Tetragonal CaScAl6 from first principles

CaScAl6 was derived from CaScIn6 (P4/mmm) by replacing In by Al.

How was it computed?
VASP relaxed the cell in r2SCAN, with PBE PAW potentials (Al, Ca_sv, Sc_sv), a 450 eV cutoff, Gaussian smearing of 0.1 eV. A copy was also relaxed with the machine-learned potential PET-OMat-S.

Computing times, on virtual CPUs of a shared Intel Xeon server
Method | k-points | One run
r2SCAN (VASP) | 9×9×5 | not given
r2SCAN (GPAW) | 9×9×5 | 7 min on 2 CPUs
TPSS (VASP) | 9×9×5 | not given
PET-OMat-S | n/a | under 1 s on 1 CPU
One run is the wall time to compute the 8-atom cell from scratch, at fixed geometry with those k-points, plus any analysis of its bands, orbitals and charges, which differs between methods.

The density of states is a broadened average over interpolated bands, and can be 20% or more from the value at the Fermi level itself.

Where are the atoms?
{"space_group": "P4/mmm (No. 123)", "abc_angstrom": [4.184, 4.184, 8.34], "angles": [90, 90, 90], "sites": [["Ca", "1a", 0, 0, 0], ["Sc", "1b", 0, 0, 0.5], ["Al", "1c", 0.5, 0.5, 0], ["Al", "1d", 0.5, 0.5, 0.5], ["Al", "4i", 0, 0.5, 0.258]]}

What does the calculation predict?
Property | Method and value
Formation energy (eV/atom) | r2SCAN gives −0.306, PET-OMat-S gives −0.294
Volume per atom (Å³) | r2SCAN gives 18.25, PET-OMat-S gives 18.53
Bulk modulus (GPa) | PET-OMat-S gives 67
Density of states at E_F (states/eV per atom) | r2SCAN gives 0.32

It has no band gap in r2SCAN, and the states at the Fermi level are mainly Sc d and Al p.

What is known of its stability?
At 0 K, PET-OMat-S finds no imaginary vibration in a supercell of 32 atoms.